Computed properties of Sn5Cu3O8 (P4mm)

Sn5Cu3O8 was modelled from Sn5Zn3O8 (P4mm; itself made from SnO by substitution) by replacing Zn by Cu.

How was it computed?
Structure relaxed by rev-vdW-DF2 in the program VASP.

Computing times, on virtual CPUs of a shared server
Method | k-points | One run
rev-vdW-DF2 (VASP) | 9×9×2 | 2.8 min on 8 CPUs
One run is the wall time to compute the 16-atom cell from scratch, at fixed geometry with those k-points, plus any analysis of its bands, orbitals and charges, which differs between methods.

The density of states is a broadened average over interpolated bands, and can be 20% or more from the value at the Fermi level itself.

Where are the atoms?
data_Sn5Cu3O8
_symmetry_space_group_name_H-M 'P4mm'
_symmetry_Int_Tables_number 99
_cell_length_a 3.834
_cell_length_b 3.834
_cell_length_c 17.978
_cell_angle_alpha 90
_cell_angle_beta 90
_cell_angle_gamma 90
loop_
_atom_site_label
_atom_site_fract_x
_atom_site_fract_y
_atom_site_fract_z
O1 0 0.5 0.9921
O2 0 0.5 0.2603
O3 0 0.5 0.5063
O4 0 0.5 0.7527
Cu1 0.5 0.5 0.5325
Cu2 0 0 0.4826
Cu3 0 0 0.7726
Sn1 0 0 0.0558
Sn2 0.5 0.5 0.1949
Sn3 0 0 0.3247
Sn4 0.5 0.5 0.6886
Sn5 0.5 0.5 0.9254

What does the calculation predict?
Property | rev-vdW-DF2
Formation energy (eV/atom) | −1.103
Volume per atom (Å³) | 16.52
Density of states within 0.4 eV of E_F (states/eV per atom) | 0.28

It has no band gap in rev-vdW-DF2, and the states at the Fermi level are mainly Cu d and O p.